Relaxed structures: Mg2CdZn3O6

Biaxial strain was applied to Mg2CdZn3O6 in the (001) plane. Positive strain is tensile. Indices refer to the conventional cell of the ordered crystal (Cm). The atoms and the rest of the lattice relaxed, so that the only stress is the imposed one.

Mg2CdZn3O6 (Cm), relaxed in PBEsol (Quantum ESPRESSO):
{"group": "Cm", "cell": {"a": 17.112, "b": 3.273, "c": 5.668, "beta": 109.3}, "sites": [["Cd", "2a", 0.3361, 0, 0.6725], ["Mg", "2a", 0.0027, 0, 0.0012], ["Mg", "2a", 0.164, 0.5, 0.3268], ["O", "2a", 0.1234, 0, 0.1293], ["O", "2a", 0.1257, 0.5, 0.6246], ["O", "2a", 0.2836, 0.5, 0.4271], ["O", "2a", 0.2867, 0, 0.9776], ["O", "2a", 0.458, 0.5, 0.2871], ["O", "2a", 0.4701, 0, 0.8011], ["Zn", "2a", 0.0021, 0.5, 0.497], ["Zn", "2a", 0.1636, 0, 0.8388], ["Zn", "2a", 0.3339, 0.5, 0.167]]}

Mg2CdZn3O6 (Cm), -0.5% biaxial strain in the (001) plane, relaxed in PBEsol (Quantum ESPRESSO):
{"group": "Cm", "cell": {"a": 17.026, "b": 3.256, "c": 5.694, "beta": 108.82}, "sites": [["Cd", "2a", 0.3358, 0, 0.6719], ["Mg", "2a", 0.0026, 0, 0.0013], ["Mg", "2a", 0.1638, 0.5, 0.3265], ["O", "2a", 0.1233, 0, 0.1289], ["O", "2a", 0.1259, 0.5, 0.6247], ["O", "2a", 0.2836, 0.5, 0.4268], ["O", "2a", 0.2869, 0, 0.9775], ["O", "2a", 0.4583, 0.5, 0.2878], ["O", "2a", 0.47, 0, 0.8011], ["Zn", "2a", 0.0021, 0.5, 0.4977], ["Zn", "2a", 0.1636, 0, 0.8388], ["Zn", "2a", 0.3341, 0.5, 0.167]]}

Mg2CdZn3O6 (Cm), +0.5% biaxial strain in the (001) plane, relaxed in PBEsol (Quantum ESPRESSO):
{"group": "Cm", "cell": {"a": 17.078, "b": 3.289, "c": 5.642, "beta": 108.65}, "sites": [["Cd", "2a", 0.1636, 0.5, 0.0003], ["Mg", "2a", 0.3359, 0, 0.9989], ["Mg", "2a", 0.4971, 0.5, 0.9953], ["O", "2a", 0.0299, 0.5, 0.8609], ["O", "2a", 0.0422, 0, 0.3707], ["O", "2a", 0.2134, 0.5, 0.4043], ["O", "2a", 0.2164, 0, 0.8602], ["O", "2a", 0.3745, 0, 0.3735], ["O", "2a", 0.3765, 0.5, 0.8826], ["Zn", "2a", 0.1662, 0, 0.4994], ["Zn", "2a", 0.3364, 0.5, 0.5116], ["Zn", "2a", 0.498, 0, 0.4923]]}

Mg2CdZn3O6 (Cm), +1% biaxial strain in the (001) plane, relaxed in PBEsol (Quantum ESPRESSO):
{"group": "Cm", "cell": {"a": 17.033, "b": 3.305, "c": 5.615, "beta": 107.89}, "sites": [["Cd", "2a", 0.3367, 0, 0.9996], ["Mg", "2a", 0.0031, 0, 0.0051], ["Mg", "2a", 0.1643, 0.5, 0.0012], ["O", "2a", 0.1236, 0, 0.1173], ["O", "2a", 0.1252, 0.5, 0.6262], ["O", "2a", 0.2836, 0.5, 0.1395], ["O", "2a", 0.2865, 0, 0.5955], ["O", "2a", 0.4576, 0.5, 0.6295], ["O", "2a", 0.4702, 0, 0.1391], ["Zn", "2a", 0.0019, 0.5, 0.5081], ["Zn", "2a", 0.1636, 0, 0.4884], ["Zn", "2a", 0.3337, 0.5, 0.5004]]}

Mg2CdZn3O6 (Cm), +1% biaxial strain in the (001) plane, other dimensions held, relaxed in PBEsol (Quantum ESPRESSO):
{"group": "Cm", "cell": {"a": 17.225, "b": 3.305, "c": 5.674, "beta": 108.92}, "sites": [["Cd", "2a", 0.3363, 0, 0.0009], ["Mg", "2a", 0.003, 0, 0.0044], ["Mg", "2a", 0.1642, 0.5, 0.0018], ["O", "2a", 0.1235, 0, 0.1179], ["O", "2a", 0.1254, 0.5, 0.6262], ["O", "2a", 0.2836, 0.5, 0.1397], ["O", "2a", 0.2868, 0, 0.5963], ["O", "2a", 0.4578, 0.5, 0.628], ["O", "2a", 0.4698, 0, 0.1379], ["Zn", "2a", 0.0021, 0.5, 0.5067], ["Zn", "2a", 0.1638, 0, 0.4892], ["Zn", "2a", 0.3337, 0.5, 0.5008]]}
